Relaxed structures: Ti2ZnAl

In Ti2ZnAl, every Al atom was replaced by Si, Ga or Sn. Each began in the structure of Ti2ZnAl, and the atoms and the lattice relaxed within its symmetry.

Ti2ZnAl (P4/mmm), relaxed in PBEsol (our DFT code):
{"group": "P4/mmm", "cell": {"a": 2.779, "c": 7.908}, "sites": [["Al", "1d", 0.5, 0.5, 0.5], ["Ti", "2g", 0, 0, 0.2465], ["Zn", "1c", 0.5, 0.5, 0]]}

Ti2ZnAl (P4/mmm), relaxed in LDA (VASP):
{"group": "P4/mmm", "cell": {"a": 2.75, "c": 7.829}, "sites": [["Al", "1d", 0.5, 0.5, 0.5], ["Ti", "2g", 0, 0, 0.246], ["Zn", "1c", 0.5, 0.5, 0]]}

Ti2ZnAl (P4/mmm), relaxed in r2SCAN+SOC (our DFT code):
{"group": "P4/mmm", "cell": {"a": 2.797, "c": 7.971}, "sites": [["Al", "1d", 0.5, 0.5, 0.5], ["Ti", "2g", 0, 0, 0.2473], ["Zn", "1c", 0.5, 0.5, 0]]}

Ti2ZnAl (P4/mmm), relaxed in rMS-RPBEl (VASP):
{"group": "P4/mmm", "cell": {"a": 2.802, "c": 8.075}, "sites": [["Al", "1d", 0.5, 0.5, 0.5], ["Ti", "2g", 0, 0, 0.2465], ["Zn", "1c", 0.5, 0.5, 0]]}

Ti2ZnAl (P4/mmm), relaxed in HSE06 (our DFT code):
{"group": "P4/mmm", "cell": {"a": 2.792, "c": 8.054}, "sites": [["Al", "1d", 0.5, 0.5, 0.5], ["Ti", "2g", 0, 0, 0.25], ["Zn", "1c", 0.5, 0.5, 0]]}

Ti2ZnSi (P4/mmm), relaxed in PBEsol (our DFT code):
{"group": "P4/mmm", "cell": {"a": 2.712, "c": 7.832}, "sites": [["Si", "1d", 0.5, 0.5, 0.5], ["Ti", "2g", 0, 0, 0.2682], ["Zn", "1c", 0.5, 0.5, 0]]}

Ti2ZnSi (P4/mmm), relaxed in LDA (VASP):
{"group": "P4/mmm", "cell": {"a": 2.685, "c": 7.762}, "sites": [["Si", "1d", 0.5, 0.5, 0.5], ["Ti", "2g", 0, 0, 0.2669], ["Zn", "1c", 0.5, 0.5, 0]]}

Ti2ZnSi (P4/mmm), relaxed in r2SCAN+SOC (our DFT code):
{"group": "P4/mmm", "cell": {"a": 2.726, "c": 7.901}, "sites": [["Si", "1d", 0.5, 0.5, 0.5], ["Ti", "2g", 0, 0, 0.2688], ["Zn", "1c", 0.5, 0.5, 0]]}

Ti2ZnSi (P4/mmm), relaxed in rMS-RPBEl (VASP):
{"group": "P4/mmm", "cell": {"a": 2.747, "c": 7.889}, "sites": [["Si", "1d", 0.5, 0.5, 0.5], ["Ti", "2g", 0, 0, 0.2679], ["Zn", "1c", 0.5, 0.5, 0]]}

Ti2ZnSi (P4/mmm), relaxed in HSE06 (our DFT code):
{"group": "P4/mmm", "cell": {"a": 2.729, "c": 7.956}, "sites": [["Si", "1d", 0.5, 0.5, 0.5], ["Ti", "2g", 0, 0, 0.2719], ["Zn", "1c", 0.5, 0.5, 0]]}

Ti2ZnGa (P4/mmm), relaxed in PBEsol (our DFT code):
{"group": "P4/mmm", "cell": {"a": 2.772, "c": 7.781}, "sites": [["Ga", "1d", 0.5, 0.5, 0.5], ["Ti", "2g", 0, 0, 0.2511], ["Zn", "1c", 0.5, 0.5, 0]]}

Ti2ZnGa (P4/mmm), relaxed in LDA (VASP):
{"group": "P4/mmm", "cell": {"a": 2.739, "c": 7.706}, "sites": [["Ga", "1d", 0.5, 0.5, 0.5], ["Ti", "2g", 0, 0, 0.2511], ["Zn", "1c", 0.5, 0.5, 0]]}

Ti2ZnGa (P4/mmm), relaxed in r2SCAN+SOC (our DFT code):
{"group": "P4/mmm", "cell": {"a": 2.796, "c": 7.824}, "sites": [["Ga", "1d", 0.5, 0.5, 0.5], ["Ti", "2g", 0, 0, 0.251], ["Zn", "1c", 0.5, 0.5, 0]]}

Ti2ZnGa (P4/mmm), relaxed in HSE06 (our DFT code):
{"group": "P4/mmm", "cell": {"a": 2.788, "c": 7.947}, "sites": [["Ga", "1d", 0.5, 0.5, 0.5], ["Ti", "2g", 0, 0, 0.2527], ["Zn", "1c", 0.5, 0.5, 0]]}

Ti2ZnSn (P4/mmm), relaxed in PBEsol (our DFT code):
{"group": "P4/mmm", "cell": {"a": 2.918, "c": 7.894}, "sites": [["Sn", "1d", 0.5, 0.5, 0.5], ["Ti", "2g", 0, 0, 0.2267], ["Zn", "1c", 0.5, 0.5, 0]]}

Ti2ZnSn (P4/mmm), relaxed in LDA (VASP):
{"group": "P4/mmm", "cell": {"a": 2.89, "c": 7.799}, "sites": [["Sn", "1d", 0.5, 0.5, 0.5], ["Ti", "2g", 0, 0, 0.2262], ["Zn", "1c", 0.5, 0.5, 0]]}

Ti2ZnSn (P4/mmm), relaxed in r2SCAN+SOC (our DFT code):
{"group": "P4/mmm", "cell": {"a": 2.933, "c": 7.994}, "sites": [["Sn", "1d", 0.5, 0.5, 0.5], ["Ti", "2g", 0, 0, 0.2265], ["Zn", "1c", 0.5, 0.5, 0]]}

Ti2ZnSn (P4/mmm), relaxed in rMS-RPBEl (VASP):
{"group": "P4/mmm", "cell": {"a": 2.943, "c": 8.024}, "sites": [["Sn", "1d", 0.5, 0.5, 0.5], ["Ti", "2g", 0, 0, 0.2282], ["Zn", "1c", 0.5, 0.5, 0]]}

Ti2ZnSn (P4/mmm), relaxed in HSE06 (our DFT code):
{"group": "P4/mmm", "cell": {"a": 2.918, "c": 8.09}, "sites": [["Sn", "1d", 0.5, 0.5, 0.5], ["Ti", "2g", 0, 0, 0.2292], ["Zn", "1c", 0.5, 0.5, 0]]}

Ti2ZnSn (P4/mmm), held on the lattice of Ti2ZnAl, relaxed in r2SCAN (our DFT code):
{"group": "P4/mmm", "cell": {"a": 2.795, "c": 7.985}, "sites": [["Sn", "1d", 0.5, 0.5, 0.5], ["Ti", "2g", 0, 0, 0.2288], ["Zn", "1c", 0.5, 0.5, 0]]}

Ti2ZnSn (P4/mmm), held on the lattice of Ti2ZnAl, relaxed in PBEsol (our DFT code):
{"group": "P4/mmm", "cell": {"a": 2.779, "c": 7.908}, "sites": [["Sn", "1d", 0.5, 0.5, 0.5], ["Ti", "2g", 0, 0, 0.2294], ["Zn", "1c", 0.5, 0.5, 0]]}

Ti2ZnSn (P4/mmm), held on the lattice of Ti2ZnAl, relaxed in LDA (VASP):
{"group": "P4/mmm", "cell": {"a": 2.751, "c": 7.828}, "sites": [["Sn", "1d", 0.5, 0.5, 0.5], ["Ti", "2g", 0, 0, 0.2291], ["Zn", "1c", 0.5, 0.5, 0]]}

Ti2ZnSn (P4/mmm), held on the lattice of Ti2ZnAl, relaxed in r2SCAN+SOC (our DFT code):
{"group": "P4/mmm", "cell": {"a": 2.797, "c": 7.971}, "sites": [["Sn", "1d", 0.5, 0.5, 0.5], ["Ti", "2g", 0, 0, 0.2288], ["Zn", "1c", 0.5, 0.5, 0]]}

Ti2ZnSn (P4/mmm), held on the lattice of Ti2ZnAl, relaxed in rMS-RPBEl (VASP):
{"group": "P4/mmm", "cell": {"a": 2.802, "c": 8.072}, "sites": [["Sn", "1d", 0.5, 0.5, 0.5], ["Ti", "2g", 0, 0, 0.2306], ["Zn", "1c", 0.5, 0.5, 0]]}

Ti2ZnSn (P4/mmm), held on the lattice of Ti2ZnAl, relaxed in HSE06 (our DFT code):
{"group": "P4/mmm", "cell": {"a": 2.792, "c": 8.053}, "sites": [["Sn", "1d", 0.5, 0.5, 0.5], ["Ti", "2g", 0, 0, 0.2301], ["Zn", "1c", 0.5, 0.5, 0]]}
